IrPtCuGa (F-43m)

This crystal was built from IrPdCuGa (F-43m) by replacing Pd by Pt.

The geometry is from r2SCAN (our DFT code, 500 eV cutoff) under symmetry constraints. Values from the hybrid HSE06 (our DFT code) follow a separate relaxation.

Computing times, on virtual CPUs of a shared AMD EPYC server
Method | k-points | One run
r2SCAN (our DFT code) | 10×10×10 | 27 s on 1 CPU
MS0 (VASP) | 10×10×10 | not given
r2SCAN+rVV10+SOC (our DFT code) | 10×10×10 | 39 s on 1 CPU
HSEsol+SOC (our DFT code) | 8×8×8 | 1.8 min on 8 CPUs
HSE06 (our DFT code) | 8×8×8 | 45 s on 2 CPUs
One run is the wall time to compute the 4-atom cell from scratch, at fixed geometry with those k-points, plus any analysis of its bands, orbitals and charges, which differs between methods.

The plasma energy is the unscreened one, from the bands' slopes on the Fermi surface, which was sampled on a fine grid of its own, and not on the k-mesh. It is not the plasmon's energy, which is shifted by transitions between bands. Among metals that have been measured, Drude fits to optical data mostly come within 10% of such values for simple and noble metals. They are up to about 40% lower for transition metals and their compounds, and lower still for strongly correlated ones. Spin-orbit coupling can matter with Ir and Pt: in tests on metals with 5d elements, it lowered the plasma energy by 5% typically and 17% at most. The resistivity is only the part that phonons cause in a perfect, ordered crystal, by the Boltzmann equation with harmonic phonons and no thermal expansion. In tests, half of 74 compounds measured 1.1 to 2 times r2SCAN's value, or 1.2 to 2.1 times PBEsol's, in part from their defects. A quarter measured more, carbides often several times as much, and a few about a third less than was computed. Spin-orbit coupling is left out, and can matter with Ir or Pt: in tests with Ta, W, Re, Ir and Pt, leaving it out put the resistivity 4 to 36% low. HSE06 tends to make a metal's bands too wide and its moments too large, so a GGA is often nearer to measurement.

data_IrPtCuGa
_symmetry_space_group_name_H-M 'F-43m'
_symmetry_Int_Tables_number 216
_cell_length_a 6.011
_cell_length_b 6.011
_cell_length_c 6.011
_cell_angle_alpha 90
_cell_angle_beta 90
_cell_angle_gamma 90
loop_
_atom_site_label
_atom_site_fract_x
_atom_site_fract_y
_atom_site_fract_z
Cu1 0.25 0.25 0.25
Ga1 0.25 0.25 0.75
Pt1 0 0 0.5
Ir1 0 0 0

Property | Method and value
Formation energy (eV/atom) | r2SCAN gives −0.329, HSE06 gives −0.429
Volume per atom (Å³) | r2SCAN gives 13.57, HSE06 gives 13.58
Resistivity from phonons at 300 K (mean over directions), in μΩ cm | r2SCAN gives 5.02
Drude plasma energy (mean over directions), in eV | r2SCAN gives 5.75

It has no band gap in r2SCAN, and the states at the Fermi level are mainly Ir d and Pt d. It has none in HSEsol+SOC or HSE06 either.

At 0 K, r2SCAN finds no imaginary vibration in a supercell of 256 atoms.